Relaxed structures: TlIn4I5

In TlIn4I5, every Tl atom was replaced by Na, Ag or Cs. Each began in the structure of TlIn4I5, and the atoms and the lattice relaxed within its symmetry.

TlIn4I5 (R-3m), relaxed in PBEsol (our DFT code):
{"group": "R-3m", "cell": {"a": 4.823, "c": 59.064}, "sites": [["I", "3b", 0, 0, 0.5], ["I", "6c", 0, 0, 0.1004], ["I", "6c", 0, 0, 0.2992], ["In", "6c", 0, 0, 0.1998], ["In", "6c", 0, 0, 0.4006], ["Tl", "3a", 0, 0, 0]]}

TlIn4I5 (R-3m), relaxed in PBEsol0 (our DFT code):
{"group": "R-3m", "cell": {"a": 4.864, "c": 59.548}, "sites": [["I", "3b", 0, 0, 0.5], ["I", "6c", 0, 0, 0.1003], ["I", "6c", 0, 0, 0.2994], ["In", "6c", 0, 0, 0.1998], ["In", "6c", 0, 0, 0.4005], ["Tl", "3a", 0, 0, 0]]}

TlIn4I5 (R-3m), relaxed in WC (SIESTA):
{"group": "R-3m", "cell": {"a": 4.812, "c": 58.839}, "sites": [["I", "3b", 0, 0, 0.5], ["I", "6c", 0, 0, 0.1004], ["I", "6c", 0, 0, 0.2993], ["In", "6c", 0, 0, 0.1998], ["In", "6c", 0, 0, 0.4005], ["Tl", "3a", 0, 0, 0]]}

NaIn4I5 (R-3m), relaxed in PBEsol0 (our DFT code):
{"group": "R-3m", "cell": {"a": 4.764, "c": 59.544}, "sites": [["I", "3b", 0, 0, 0.5], ["I", "6c", 0, 0, 0.0983], ["I", "6c", 0, 0, 0.3042], ["In", "6c", 0, 0, 0.2008], ["In", "6c", 0, 0, 0.3974], ["Na", "3a", 0, 0, 0]]}

AgIn4I5 (R-3m), unstable to distortion according to a learned potential, relaxed in PBEsol (our DFT code):
{"group": "R-3m", "cell": {"a": 4.6, "c": 59.236}, "sites": [["Ag", "3a", 0, 0, 0], ["I", "3b", 0, 0, 0.5], ["I", "6c", 0, 0, 0.0962], ["I", "6c", 0, 0, 0.3077], ["In", "6c", 0, 0, 0.2019], ["In", "6c", 0, 0, 0.3943]]}

AgIn4I5 (R-3m), unstable to distortion according to a learned potential, relaxed in r2SCAN (our DFT code):
{"group": "R-3m", "cell": {"a": 4.711, "c": 60.865}, "sites": [["Ag", "3a", 0, 0, 0], ["I", "3b", 0, 0, 0.5], ["I", "6c", 0, 0, 0.0963], ["I", "6c", 0, 0, 0.3075], ["In", "6c", 0, 0, 0.2019], ["In", "6c", 0, 0, 0.3945]]}

AgIn4I5 (R-3m), unstable to distortion according to a learned potential, relaxed in PBEsol0 (our DFT code):
{"group": "R-3m", "cell": {"a": 4.638, "c": 59.831}, "sites": [["Ag", "3a", 0, 0, 0], ["I", "3b", 0, 0, 0.5], ["I", "6c", 0, 0, 0.0962], ["I", "6c", 0, 0, 0.3077], ["In", "6c", 0, 0, 0.2019], ["In", "6c", 0, 0, 0.3943]]}

CsIn4I5 (R-3m), relaxed in PBEsol (our DFT code):
{"group": "R-3m", "cell": {"a": 4.925, "c": 60.43}, "sites": [["Cs", "3a", 0, 0, 0], ["I", "3b", 0, 0, 0.5], ["I", "6c", 0, 0, 0.104], ["I", "6c", 0, 0, 0.2929], ["In", "6c", 0, 0, 0.198], ["In", "6c", 0, 0, 0.4058]]}

CsIn4I5 (R-3m), relaxed in r2SCAN (our DFT code):
{"group": "R-3m", "cell": {"a": 5.054, "c": 61.638}, "sites": [["Cs", "3a", 0, 0, 0], ["I", "3b", 0, 0, 0.5], ["I", "6c", 0, 0, 0.1038], ["I", "6c", 0, 0, 0.2933], ["In", "6c", 0, 0, 0.1981], ["In", "6c", 0, 0, 0.4055]]}

CsIn4I5 (R-3m), relaxed in PBEsol0 (our DFT code):
{"group": "R-3m", "cell": {"a": 4.966, "c": 60.76}, "sites": [["Cs", "3a", 0, 0, 0], ["I", "3b", 0, 0, 0.5], ["I", "6c", 0, 0, 0.1037], ["I", "6c", 0, 0, 0.2934], ["In", "6c", 0, 0, 0.1981], ["In", "6c", 0, 0, 0.4054]]}

CsIn4I5 (R-3m), relaxed in WC (SIESTA):
{"group": "R-3m", "cell": {"a": 4.929, "c": 59.535}, "sites": [["Cs", "3a", 0, 0, 0], ["I", "3b", 0, 0, 0.5], ["I", "6c", 0, 0, 0.1038], ["I", "6c", 0, 0, 0.2931], ["In", "6c", 0, 0, 0.1981], ["In", "6c", 0, 0, 0.4056]]}
